Relaxed structures: CuAlS2

In CuAlS2, a fraction x of the Al atoms was replaced by Ga. Every composition used one cell of 8 atoms with 2 of these sites, and the atoms and the lattice relaxed.

CuAlS2 (I-42d), relaxed in PBE+D3(BJ) (GPAW):
{"group": "I-42d", "cell": {"a": 5.28, "c": 10.456}, "sites": [["Al", "4b", 0, 0, 0.5], ["Cu", "4a", 0, 0, 0], ["S", "8d", 0.2443, 0.75, 0.625]]}

Cu2AlGaS4 (I-4), relaxed in PBE+D3(BJ) (GPAW):
{"group": "I-4", "cell": {"a": 5.306, "c": 10.505}, "sites": [["Al", "2b", 0, 0, 0.5], ["Cu", "2a", 0, 0, 0], ["Cu", "2c", 0, 0.5, 0.25], ["Ga", "2d", 0, 0.5, 0.75], ["S", "8g", 0.2461, 0.2494, 0.3768]]}

CuGaS2 (I-42d), relaxed in PBE+D3(BJ) (GPAW):
{"group": "I-42d", "cell": {"a": 5.329, "c": 10.567}, "sites": [["Cu", "4a", 0, 0, 0], ["Ga", "4b", 0, 0, 0.5], ["S", "8d", 0.2456, 0.75, 0.125]]}
